Relaxed structures: MgZnO2

In MgZnO2, every Zn atom was replaced by Ca, Co, Cu or Sn. Each began in the structure of MgZnO2, and the atoms and the lattice relaxed within its symmetry.

MgCaO2 (Ama2), relaxed in PBE (VASP):
{"group": "Ama2", "cell": {"a": 7.084, "b": 8.375, "c": 8.352}, "sites": [["Ca", "4a", 0, 0, 0.6817], ["Ca", "4b", 0.25, 0.1785, 0.0064], ["Mg", "4a", 0, 0, 0.32], ["Mg", "4b", 0.25, 0.3133, 0.5022], ["O", "4b", 0.25, 0.473, 0.6943], ["O", "4b", 0.25, 0.4781, 0.3321], ["O", "8c", 0.0191, 0.181, 0.4817]]}

MgSnO2 (Ama2), unstable to distortion according to a learned potential, relaxed in PBE (VASP):
{"group": "Ama2", "cell": {"a": 7.027, "b": 7.365, "c": 9.777}, "sites": [["Mg", "4a", 0, 0, 0.2848], ["Mg", "4b", 0.25, 0.2963, 0.5118], ["O", "4b", 0.25, 0.0198, 0.8987], ["O", "4b", 0.25, 0.4576, 0.6787], ["O", "8c", 0.0159, 0.2189, 0.4086], ["Sn", "4a", 0, 0, 0.7774], ["Sn", "4b", 0.25, 0.2475, 0.0314]]}

MgSnO2 (Ama2), held on the lattice of MgZnO2, relaxed in PBE (VASP):
{"group": "Ama2", "cell": {"a": 6.573, "b": 7.903, "c": 7.905}, "sites": [["Mg", "4a", 0, 0, 0.3277], ["Mg", "4b", 0.25, 0.3102, 0.5193], ["O", "4b", 0.25, 0.017, 0.881], ["O", "4b", 0.25, 0.4764, 0.7004], ["O", "8c", 0.0112, 0.2386, 0.3965], ["Sn", "4a", 0, 0, 0.7245], ["Sn", "4b", 0.25, 0.2196, 0.0541]]}
